Relaxed structures: MgZnCl4

In strained MgZnCl4, one Mg atom in 6 was replaced by In or Bi. All runs used one cell of 36 atoms, in which the atoms and the lattice normal to the strained plane relaxed.

MgZnCl4 (C2/m), under +1.6% of biaxial strain in the (100) plane ({0001} on the underlying hexagonal axes), relaxed in PBE+D3(BJ):
{"group": "C2/m", "cell": {"a": 11.802, "b": 3.647, "c": 6.31, "beta": 100.25}, "sites": [["Cl", "4i", 0.1163, 0, 0.3758], ["Cl", "4i", 0.117, 0.5, 0.8695], ["Mg", "2a", 0, 0, 0], ["Zn", "2d", 0, 0.5, 0.5]]}

In substituting for Mg in MgZnCl4 (C2/m), under +1.6% of biaxial strain in the (100) plane ({0001} on the underlying hexagonal axes), 1 in 6, spin-polarized, relaxed in PBE+D3(BJ):
{"group": "C2/m", "cell": {"a": 15.724, "b": 10.94, "c": 11.899, "beta": 127.84}, "sites": [["Cl", "4i", 0.0646, 0, 0.6831], ["Cl", "4i", 0.0659, 0.5, 0.1819], ["Cl", "4i", 0.1863, 0.5, 0.5695], ["Cl", "4i", 0.2054, 0, 0.0845], ["Cl", "8j", 0.0628, 0.3318, 0.6793], ["Cl", "8j", 0.0737, 0.1821, 0.1958], ["Cl", "8j", 0.1861, 0.1637, 0.5713], ["Cl", "8j", 0.1883, 0.3334, 0.0712], ["In", "2a", 0, 0, 0], ["Mg", "2d", 0, 0.5, 0.5], ["Mg", "4g", 0, 0.3366, 0], ["Mg", "4h", 0, 0.1648, 0.5], ["Zn", "4i", 0.2499, 0, 0.753], ["Zn", "8j", 0.2456, 0.331, 0.7453]]}

Bi substituting for Mg in MgZnCl4 (C2/m), under +1.6% of biaxial strain in the (100) plane ({0001} on the underlying hexagonal axes), 1 in 6, spin-polarized, relaxed in PBE+D3(BJ):
{"group": "C2/m", "cell": {"a": 15.867, "b": 10.94, "c": 11.931, "beta": 128.33}, "sites": [["Bi", "2a", 0, 0, 0], ["Cl", "4i", 0.0649, 0, 0.6857], ["Cl", "4i", 0.0675, 0.5, 0.1824], ["Cl", "4i", 0.1833, 0.5, 0.5696], ["Cl", "4i", 0.2316, 0, 0.0983], ["Cl", "8j", 0.055, 0.3279, 0.6752], ["Cl", "8j", 0.081, 0.1815, 0.1983], ["Cl", "8j", 0.1855, 0.1634, 0.5751], ["Cl", "8j", 0.1862, 0.3328, 0.0675], ["Mg", "2d", 0, 0.5, 0.5], ["Mg", "4g", 0, 0.3378, 0], ["Mg", "4h", 0, 0.1621, 0.5], ["Zn", "4i", 0.2492, 0, 0.7554], ["Zn", "8j", 0.2373, 0.3326, 0.7485]]}
